Tetragonal Li2Mg2AsP from first principles

Li2Mg2AsP was built from LiMgAs (F-43m) by making a 1 + 1 superlattice of As and P (001) planes.

VASP relaxed the cell in r2SCAN, with PBE PAW potentials (Li_sv, Mg, P, As), a 520 eV cutoff, Gaussian smearing of 0.02 eV. That geometry also served for the hybrid HSE06 (VASP).

Computing times, on virtual CPUs of a shared Intel Xeon server
Method | k-points | One run
r2SCAN (VASP) | 6×6×4 | not given
MN12-L (VASP) | 6×6×4 | not given
rSCAN (GPAW) | 6×6×4 | 78 s on 2 CPUs
HSE06 (VASP) | 3×3×2 | not given
One run is the wall time to compute the 6-atom cell from scratch, at fixed geometry with those k-points, plus any analysis of its bands, orbitals and charges, which differs between methods.

The formation energy's elemental references include orthorhombic P. For the thermal conductivity, force constants were fitted to randomly displaced supercells, with k-meshes of their own, for the phonons' Boltzmann equation with three-phonon, four-phonon and isotope scattering. The crystal is perfect, ordered and at its 0 K volume, and conduction and scattering by electrons are left out. With r2SCAN or PBEsol, half of about 90 measured crystals came within a fifth and nine in ten within a factor of 2, not counting the softest and most anharmonic, for which no value is given. Where no program gave Born charges under r2SCAN, PBEsol's were used, which in eleven tests changed a value by up to 4%. A random alloy can conduct several times less than an ordered one, and tens of times less if its masses differ widely. A learned potential lacks long-range dipole forces, and is typically 10 to 25% from DFT.

The crystal is tetragonal (P-4m2). Its primitive cell in POSCAR format:
Li2Mg2AsP
1.0
4.2906 0 0
0 4.2906 0
0 0 6.0662
Li Mg P As
2 2 1 1
Direct
0 0 0.0015
0.5 0.5 0.4985
0.5 0.5 0.0066
0 0 0.4934
0.5 0 0.25
0 0.5 0.75

Method | Band gap (eV) | Formation energy (eV/atom) | Volume per atom (Å³) | Mean lattice thermal conductivity at 300 K (W/(m K))
r2SCAN | 1.68 | −0.908 | 18.61 | 7.82
HSE06 | 1.92 | n/a | n/a | n/a

In r2SCAN the gap is indirect; the valence edge is mainly As p and P p. LDA in the program GPAW disagrees on the band gap, giving 1.17 eV. The machine-learned potential PET-OMAD-S disagrees on the mean lattice thermal conductivity at 300 K, giving 5.76 W/(m K).

At 0 K, PBEsol in the program VASP finds no imaginary vibration at the zone centre.